Computed properties of Re3Cr2 (P4/mmm)

This crystal was derived from W3Cr2 (P4/mmm) by replacing W by Re.

Method
The geometry is from r2SCAN (VASP, 450 eV cutoff) under symmetry constraints. Single-point runs followed with the hybrid HSE06 (VASP). Values from PBEsol (VASP) and the machine-learned potential PET-OMat-S follow a separate relaxation.

Computing times, on virtual CPUs of a shared Intel Xeon server
Method | k-points | One run
r2SCAN (VASP) | 10×10×2 | not given
r2SCAN (GPAW) | 10×10×2 | 4.3 min on 8 CPUs
PBEsol (VASP) | 10×10×2 | not given
mBEEF (VASP) | 10×10×2 | not given
SCAN (VASP) | 10×10×2 | not given
HSE06 (VASP) | 10×10×2 | not given
PET-OMat-S | n/a | under 1 s on 1 CPU
One run is the wall time to compute the 10-atom cell from scratch, at fixed geometry with those k-points, plus any analysis of its bands, orbitals and charges, which differs between methods. HSE06 (VASP) takes its exact exchange from every second k-point along each axis.

A machine-learned potential finds that this structure, once disturbed, distorts and gains at least 10 meV per atom. The properties listed below are for a state with no moment on Cr. HSE06 tends to make a metal's bands too wide and its moments too large, so a GGA is often nearer to measurement. The density of states is a broadened average over interpolated bands, and can be 20% or more from the value at the Fermi level itself.

Structure
data_Re3Cr2
_symmetry_space_group_name_H-M 'P4/mmm'
_symmetry_Int_Tables_number 123
_cell_length_a 2.974
_cell_length_b 2.974
_cell_length_c 15.147
_cell_angle_alpha 90
_cell_angle_beta 90
_cell_angle_gamma 90
loop_
_atom_site_label
_atom_site_fract_x
_atom_site_fract_y
_atom_site_fract_z
Cr1 0.5 0.5 0.0978
Cr2 0.5 0.5 0.2923
Re1 0 0 0
Re2 0.5 0.5 0.5
Re3 0 0 0.1955
Re4 0 0 0.3878

Stability
At 0 K, PET-OMat-S finds it unstable, with imaginary vibration at the zone centre (down to 106i cm⁻¹). In r2SCAN it is unstable against its elements.

Properties
Formation energy (eV/atom): r2SCAN gives 0.154, PBEsol gives 0.097, PET-OMat-S gives 0.089
Volume per atom (Å³): r2SCAN gives 13.40, PBEsol gives 13.26, PET-OMat-S gives 13.70
Bulk modulus (GPa): PET-OMat-S gives 297
Density of states at E_F (states/eV per atom): r2SCAN gives 1.00, HSE06 gives 0.59, PBEsol gives 1.15

It has no band gap in r2SCAN, and the states at the Fermi level are mainly Cr d and Re d. It has none in HSE06 either.